Relaxed structures: In4AlGaSe3S3

Biaxial strain was applied to In4AlGaSe3S3 in the (001) plane. Positive strain is tensile. Indices refer to the conventional cell of the ordered crystal (Cm). The atoms and the rest of the lattice relaxed, so that the only stress is the imposed one.

In4AlGaSe3S3 (Cm), -2% biaxial strain in the (001) plane, relaxed in PBE+D3(BJ) (VASP):
{"group": "Cm", "cell": {"a": 11.058, "b": 3.824, "c": 14.387, "beta": 110.59}, "sites": [["Al", "2a", 0.3719, 0.5, 0.9968], ["Ga", "2a", 0.1076, 0, 0.9843], ["In", "2a", 0.1092, 0, 0.2944], ["In", "2a", 0.1133, 0, 0.6711], ["In", "2a", 0.3944, 0.5, 0.3448], ["In", "2a", 0.3948, 0.5, 0.7153], ["S", "2a", 0.1544, 0.5, 0.8958], ["S", "2a", 0.3383, 0, 0.8096], ["S", "2a", 0.3446, 0, 0.083], ["Se", "2a", 0.1674, 0.5, 0.5654], ["Se", "2a", 0.1679, 0.5, 0.1915], ["Se", "2a", 0.3363, 0, 0.4481]]}

In4AlGaSe3S3 (Cm), -1% biaxial strain in the (001) plane, relaxed in PBE+D3(BJ) (VASP):
{"group": "Cm", "cell": {"a": 11.17, "b": 3.864, "c": 14.075, "beta": 110.62}, "sites": [["Al", "2a", 0.3713, 0.5, 0.9957], ["Ga", "2a", 0.1083, 0, 0.9852], ["In", "2a", 0.11, 0, 0.2969], ["In", "2a", 0.1147, 0, 0.6734], ["In", "2a", 0.393, 0.5, 0.7115], ["In", "2a", 0.3936, 0.5, 0.344], ["S", "2a", 0.1545, 0.5, 0.8949], ["S", "2a", 0.3406, 0, 0.8098], ["S", "2a", 0.3452, 0, 0.0836], ["Se", "2a", 0.1645, 0.5, 0.5638], ["Se", "2a", 0.1663, 0.5, 0.1912], ["Se", "2a", 0.338, 0, 0.4501]]}

In4AlGaSe3S3 (Cm), +1% biaxial strain in the (001) plane, relaxed in PBE+D3(BJ) (VASP):
{"group": "Cm", "cell": {"a": 11.396, "b": 3.942, "c": 13.468, "beta": 110.66}, "sites": [["Al", "2a", 0.3697, 0.5, 0.9928], ["Ga", "2a", 0.1095, 0, 0.9867], ["In", "2a", 0.112, 0, 0.3035], ["In", "2a", 0.1183, 0, 0.6798], ["In", "2a", 0.3891, 0.5, 0.7016], ["In", "2a", 0.3917, 0.5, 0.3425], ["S", "2a", 0.1551, 0.5, 0.8923], ["S", "2a", 0.3459, 0, 0.8093], ["S", "2a", 0.3461, 0, 0.0845], ["Se", "2a", 0.158, 0.5, 0.5608], ["Se", "2a", 0.1631, 0.5, 0.1916], ["Se", "2a", 0.3414, 0, 0.4547]]}

In4AlGaSe3S3 (Cm), +2% biaxial strain in the (001) plane, relaxed in PBE+D3(BJ) (VASP):
{"group": "Cm", "cell": {"a": 11.51, "b": 3.981, "c": 13.165, "beta": 110.69}, "sites": [["Al", "2a", 0.3686, 0.5, 0.9908], ["Ga", "2a", 0.1101, 0, 0.988], ["In", "2a", 0.113, 0, 0.3076], ["In", "2a", 0.1205, 0, 0.684], ["In", "2a", 0.3874, 0.5, 0.6957], ["In", "2a", 0.3905, 0.5, 0.3409], ["S", "2a", 0.1554, 0.5, 0.8908], ["S", "2a", 0.3464, 0, 0.0849], ["S", "2a", 0.3487, 0, 0.8089], ["Se", "2a", 0.155, 0.5, 0.5596], ["Se", "2a", 0.1611, 0.5, 0.1919], ["Se", "2a", 0.3433, 0, 0.4569]]}

In4AlGaSe3S3 (Cm), +2% biaxial strain in the (001) plane, other dimensions held, relaxed in PBE+D3(BJ) (VASP):
{"group": "Cm", "cell": {"a": 11.509, "b": 3.981, "c": 13.808, "beta": 111.02}, "sites": [["Al", "2a", 0.3682, 0.5, 0.9937], ["Ga", "2a", 0.109, 0, 0.9857], ["In", "2a", 0.1119, 0, 0.3022], ["In", "2a", 0.1175, 0, 0.6786], ["In", "2a", 0.3907, 0.5, 0.705], ["In", "2a", 0.3923, 0.5, 0.3422], ["S", "2a", 0.1553, 0.5, 0.8944], ["S", "2a", 0.3445, 0, 0.8072], ["S", "2a", 0.3455, 0, 0.0817], ["Se", "2a", 0.1602, 0.5, 0.5648], ["Se", "2a", 0.1634, 0.5, 0.1939], ["Se", "2a", 0.3414, 0, 0.4506]]}
